Relaxed structures: Sr2Pd3AgBi4

One point defect at a time was put into Sr2Pd3AgBi4: Sr vacancy; O interstitial. The perfect cell has 30 atoms. Its lattice was held, and the atoms relaxed.

A neutral Sr vacancy in Sr2Pd3AgBi4 (P-4m2), 30-atom cell, relaxed in r2SCAN:
29
Lattice="4.8139 4.8139 0 -9.6278 4.8139 0 0 0 11.2931" pbc="T T T"
Pd -4.814 4.814 0.056
Ag -2.407 7.221 0.072
Bi -2.298 4.732 1.491
Bi -7.329 4.896 1.491
Bi 2.407 4.814 1.6
Sr -4.833 2.447 2.698
Sr -4.795 7.181 2.698
Pd -7.157 4.734 4.198
Pd -2.471 4.893 4.198
Pd 2.407 4.814 4.277
Bi 0.017 0.017 5.602
Bi -2.381 2.43 5.589
Bi 2.381 2.384 5.589
Bi -0.017 4.797 5.602
Bi -4.814 4.814 5.69
Bi -2.407 7.221 5.706
Pd 0 2.407 7.119
Pd 0.05 7.186 7.056
Pd -4.864 7.256 7.056
Sr -7.273 4.849 8.609
Sr -2.354 4.778 8.609
Sr 2.407 4.814 8.552
Bi -4.858 2.474 9.755
Bi -4.77 7.153 9.755
Bi 0 2.407 9.855
Pd 4.688 4.7 11.247
Pd 0.126 4.928 11.247
Ag -2.47 2.299 11.282
Ag 2.47 2.514 11.282

A neutral Sr vacancy in Sr2Pd3AgBi4 (P-4m2), 30-atom cell, relaxed in PBEsol:
29
Lattice="4.7685 4.7685 0 -9.537 4.7685 0 0 0 11.1932" pbc="T T T"
Pd -4.768 4.768 0.068
Ag -2.384 7.153 0.09
Bi -2.252 4.662 1.453
Bi -7.285 4.875 1.453
Bi 2.384 4.768 1.6
Sr -4.797 2.435 2.667
Sr -4.74 7.102 2.667
Pd -7.09 4.695 4.135
Pd -2.447 4.842 4.135
Pd 2.384 4.768 4.246
Bi -2.358 2.411 5.547
Bi 2.358 2.357 5.547
Bi -0.022 4.75 5.556
Bi -9.515 4.787 5.556
Bi -4.768 4.768 5.634
Bi -2.384 7.153 5.645
Pd 0.044 7.119 7.004
Pd -4.813 7.186 7.004
Pd 0 2.384 7.088
Sr -2.327 4.727 8.538
Sr -7.21 4.81 8.538
Sr 2.384 4.768 8.473
Bi -4.833 2.465 9.673
Bi -4.704 7.072 9.673
Bi 0 2.384 9.803
Pd 4.629 4.648 11.141
Pd 0.14 4.889 11.141
Ag -2.472 2.253 11.166
Ag 2.472 2.515 11.166

A neutral O interstitial in Sr2Pd3AgBi4 (P-4m2), 30-atom cell, relaxed in r2SCAN:
31
Lattice="4.8139 4.8139 0 -9.6278 4.8139 0 0 0 11.2931" pbc="T T T"
Pd -0.006 4.613 0.028
Pd -9.422 4.77 0.042
Ag -2.566 2.643 0.067
Pd -4.795 4.604 0.069
Ag 1.993 2.451 0.167
Ag -2.055 7.402 0.245
Bi 2.454 4.917 1.442
Bi -2.402 4.962 1.612
Bi -7.131 4.955 1.67
Sr -0.081 2.482 2.778
Sr -4.789 7.344 2.75
Sr -4.749 2.456 2.88
Pd 2.418 4.856 4.165
Pd -2.492 4.881 4.315
Pd -7.336 4.735 4.353
Bi 2.384 2.425 5.552
Bi -0.01 4.833 5.619
Bi -2.425 2.42 5.671
Bi -4.89 4.833 5.733
Bi 4.734 4.803 5.8
Bi -2.548 7.217 5.859
Pd -0.03 7.214 7.045
Pd 0.015 2.47 7.074
Pd -4.899 7.188 7.348
Sr -2.45 4.731 8.557
Sr 2.344 4.558 8.659
Sr -7.198 4.916 8.702
O -6.532 7.16 8.945
Bi 0.006 7.032 9.727
Bi -0.281 2.271 9.769
Bi -4.654 7.092 10.168

A neutral O interstitial in Sr2Pd3AgBi4 (P-4m2), 30-atom cell, relaxed in PBEsol:
31
Lattice="4.7685 4.7685 0 -9.537 4.7685 0 0 0 11.1932" pbc="T T T"
Pd 0.02 4.51 0.039
Ag 2.056 2.44 0.122
Ag -2.503 2.652 0.071
Pd -4.73 4.518 0.113
Pd -9.277 4.677 0.061
Ag -2.176 7.449 0.184
Bi 2.466 4.891 1.401
Bi -2.349 4.985 1.557
Bi -7.025 4.972 1.695
Sr -0.066 2.482 2.726
Sr -4.695 2.454 2.812
Sr -4.705 7.31 2.758
Pd 2.399 4.822 4.101
Pd -2.467 4.846 4.243
Pd -7.264 4.662 4.338
Bi 2.349 2.404 5.488
Bi -2.404 2.409 5.616
Bi -0.01 4.803 5.566
Bi -4.837 4.768 5.691
Bi 4.68 4.755 5.758
Bi -2.521 7.126 5.847
Pd 0.009 2.457 7.025
Pd -0.014 7.139 7.057
Pd -4.907 7.109 7.288
Sr -2.433 4.665 8.516
Sr 2.303 4.537 8.566
Sr -7.141 4.813 8.607
O -6.579 7.076 8.764
Bi -0.249 2.196 9.7
Bi -0.016 6.92 9.728
Bi -4.674 6.975 10.076
